Relaxed structures: Ga4AlSb5

One point defect at a time was put into Ga4AlSb5: Ga vacancy (site 3 of 4); Sb vacancy (site 1 of 5); Ga-on-Sb antisite (site 5 of 5). The perfect cell has 30 atoms. Its lattice was held, and the atoms relaxed.

Ga4AlSb5 (Cm), relaxed in PBEsol (VASP):
{"group": "Cm", "cell": {"a": 7.507, "b": 4.334, "c": 17.825, "beta": 98.07}, "sites": [["Al", "2a", 0.4, 0, 0.2001], ["Ga", "2a", 0.0999, 0.5, 0.7998], ["Ga", "2a", 0.2002, 0, 0.6003], ["Ga", "2a", 0.3003, 0.5, 0.4009], ["Ga", "2a", 0.4997, 0.5, 0.9991], ["Sb", "2a", 0.0501, 0.5, 0.65], ["Sb", "2a", 0.1503, 0, 0.4506], ["Sb", "2a", 0.2502, 0.5, 0.2508], ["Sb", "2a", 0.3496, 0, 0.049], ["Sb", "2a", 0.4498, 0.5, 0.8494]]}

A neutral Ga vacancy (site 3 of 4) in Ga4AlSb5 (Cm), 30-atom cell, spin-polarized, relaxed in PBEsol (VASP):
29
Lattice="0 -7.5073 0 -6.5016 -3.7537 0 2.1672 -1.2512 -17.6489" pbc="T T T"
Sb -4.333 -10.002 -16.786
Sb -2.161 -6.259 -16.813
Sb -0.006 -2.507 -16.786
Al -4.332 -10.001 -14.074
Al -2.155 -6.263 -14.095
Al -0.007 -2.509 -14.074
Sb -4.327 -7.487 -13.159
Sb 0.018 -7.518 -13.157
Sb -2.181 -3.77 -13.159
Ga 0.072 -7.549 -10.457
Ga -4.333 -7.421 -10.458
Ga -2.241 -3.798 -10.458
Sb -2.167 -8.76 -9.658
Sb 0.001 -5.005 -9.658
Sb -4.334 -5.005 -9.291
Ga -2.173 -8.76 -6.974
Ga -0.002 -4.999 -6.974
Sb -4.34 -10.293 -6.336
Sb -2.413 -6.114 -6.34
Sb 0.242 -2.356 -6.336
Ga -4.338 -10.026 -3.668
Ga -2.178 -6.25 -3.672
Ga 0.012 -2.491 -3.668
Sb -4.334 -7.511 -2.743
Sb -0.004 -7.505 -2.727
Sb -2.164 -3.752 -2.743
Ga -4.335 -7.518 -0.067
Ga -2.158 -3.748 -0.067
Ga -0.011 -7.501 -0.046

A neutral Sb vacancy (site 1 of 5) in Ga4AlSb5 (Cm), 30-atom cell, relaxed in PBEsol (VASP):
29
Lattice="0 -7.5073 0 -6.5016 -3.7537 0 2.1672 -1.2512 -17.6489" pbc="T T T"
Sb -4.217 -9.941 -16.959
Sb -0.11 -9.946 -16.955
Sb -2.168 -6.392 -16.959
Al -4.278 -9.978 -14.246
Al -2.167 -6.321 -14.246
Al -0.041 -2.479 -14.242
Sb -4.359 -7.493 -13.262
Sb 0.04 -7.49 -13.29
Sb -2.163 -3.797 -13.29
Ga -4.345 -7.501 -10.563
Ga 0.013 -7.501 -10.598
Ga -2.166 -3.768 -10.598
Sb -2.154 -8.766 -9.67
Sb -4.33 -4.991 -9.634
Sb -0.01 -5.016 -9.634
Ga -2.174 -8.755 -6.965
Ga -4.34 -4.998 -6.932
Ga -0.009 -5.004 -6.932
Sb -4.335 -9.963 -5.989
Sb -2.208 -6.279 -5.989
Sb 0.023 -2.516 -5.994
Ga 0.289 -2.669 -3.251
Ga -4.335 -9.658 -3.243
Ga -2.472 -6.431 -3.243
Sb 0 -7.501 -2.653
Sb -2.172 -3.757 -2.653
Ga -4.328 -7.511 -0.807
Ga 0.001 -7.506 -0.019
Ga -2.167 -3.755 -0.019

A neutral Ga-on-Sb antisite (site 5 of 5) in Ga4AlSb5 (Cm), 30-atom cell, relaxed in PBEsol (VASP):
30
Lattice="0 -7.5073 0 -6.5016 -3.7537 0 2.1672 -1.2512 -17.6489" pbc="T T T"
Ga -2.034 -8.835 -17.545
Ga -0.004 -4.85 -17.543
Ga 2.031 -1.325 -17.543
Sb -4.336 -10.007 -16.85
Sb -2.17 -6.256 -16.85
Ga 0 -2.502 -16.829
Al 0.004 -2.505 -14.269
Al -4.333 -10.01 -14.17
Al -2.166 -6.257 -14.17
Sb -4.349 -7.499 -13.276
Sb 0.001 -7.532 -13.278
Sb -2.146 -3.742 -13.278
Ga -4.341 -7.503 -10.61
Ga -0.001 -7.515 -10.611
Ga -2.161 -3.749 -10.611
Sb -2.168 -8.758 -9.716
Sb -4.333 -5.004 -9.721
Sb 0 -5.007 -9.721
Ga -4.332 -5.003 -7.05
Ga 0 -5.008 -7.05
Ga -2.169 -8.758 -7.045
Sb -4.336 -10.012 -6.158
Sb -2.166 -6.254 -6.158
Sb 0.002 -2.504 -6.164
Ga -4.326 -10.004 -3.481
Ga -2.168 -6.267 -3.481
Ga -0.01 -2.497 -3.487
Sb -4.337 -7.506 -2.592
Sb 0.001 -7.508 -2.593
Sb -2.166 -3.754 -2.593
